Relaxed structures: SrCa2As2

In SrCa2As2, every Ca atom was replaced by Ba or Pb. Each began in the structure of SrCa2As2, and the atoms and the lattice relaxed within its symmetry.

SrCa2As2 (P-3m1), relaxed in PBEsol (our DFT code):
{"group": "P-3m1", "cell": {"a": 4.78, "c": 7.49}, "sites": [["As", "2d", "1/3", "2/3", 0.7595], ["Ca", "2d", "1/3", "2/3", 0.3522], ["Sr", "1a", 0, 0, 0]]}

SrCa2As2 (P-3m1), relaxed in LDA (VASP):
{"group": "P-3m1", "cell": {"a": 4.742, "c": 7.34}, "sites": [["As", "2d", "1/3", "2/3", 0.7602], ["Ca", "2d", "1/3", "2/3", 0.3507], ["Sr", "1a", 0, 0, 0]]}

SrCa2As2 (P-3m1), relaxed in PBE0 (VASP):
{"group": "P-3m1", "cell": {"a": 4.817, "c": 7.638}, "sites": [["As", "2d", "1/3", "2/3", 0.7571], ["Ca", "2d", "1/3", "2/3", 0.3532], ["Sr", "1a", 0, 0, 0]]}

SrBa2As2 (P-3m1), relaxed in r2SCAN (our DFT code):
{"group": "P-3m1", "cell": {"a": 5.46, "c": 7.092}, "sites": [["As", "2d", "1/3", "2/3", 0.7936], ["Ba", "2d", "1/3", "2/3", 0.3042], ["Sr", "1a", 0, 0, 0]]}

SrBa2As2 (P-3m1), relaxed in LDA (VASP):
{"group": "P-3m1", "cell": {"a": 5.362, "c": 6.811}, "sites": [["As", "2d", "1/3", "2/3", 0.7967], ["Ba", "2d", "1/3", "2/3", 0.3002], ["Sr", "1a", 0, 0, 0]]}

SrPb2As2 (P-3m1), relaxed in PBEsol (our DFT code):
{"group": "P-3m1", "cell": {"a": 5.091, "c": 6.666}, "sites": [["As", "2d", "1/3", "2/3", 0.7698], ["Pb", "2d", "1/3", "2/3", 0.3331], ["Sr", "1a", 0, 0, 0]]}

SrPb2As2 (P-3m1), relaxed in LDA (VASP):
{"group": "P-3m1", "cell": {"a": 5.06, "c": 6.575}, "sites": [["As", "2d", "1/3", "2/3", 0.7713], ["Pb", "2d", "1/3", "2/3", 0.3299], ["Sr", "1a", 0, 0, 0]]}

SrPb2As2 (P-3m1), relaxed in PBE0 (VASP):
{"group": "P-3m1", "cell": {"a": 5.152, "c": 6.755}, "sites": [["As", "2d", "1/3", "2/3", 0.7642], ["Pb", "2d", "1/3", "2/3", 0.3362], ["Sr", "1a", 0, 0, 0]]}

SrPb2As2 (P-3m1), held on the lattice of SrCa2As2, relaxed in r2SCAN (our DFT code):
{"group": "P-3m1", "cell": {"a": 4.811, "c": 7.635}, "sites": [["As", "2d", "1/3", "2/3", 0.7848], ["Pb", "2d", "1/3", "2/3", 0.3566], ["Sr", "1a", 0, 0, 0]]}

SrPb2As2 (P-3m1), held on the lattice of SrCa2As2, relaxed in PBEsol (our DFT code):
{"group": "P-3m1", "cell": {"a": 4.78, "c": 7.489}, "sites": [["As", "2d", "1/3", "2/3", 0.7865], ["Pb", "2d", "1/3", "2/3", 0.3573], ["Sr", "1a", 0, 0, 0]]}

SrPb2As2 (P-3m1), held on the lattice of SrCa2As2, relaxed in LDA (VASP):
{"group": "P-3m1", "cell": {"a": 4.743, "c": 7.339}, "sites": [["As", "2d", "1/3", "2/3", 0.79], ["Pb", "2d", "1/3", "2/3", 0.3571], ["Sr", "1a", 0, 0, 0]]}
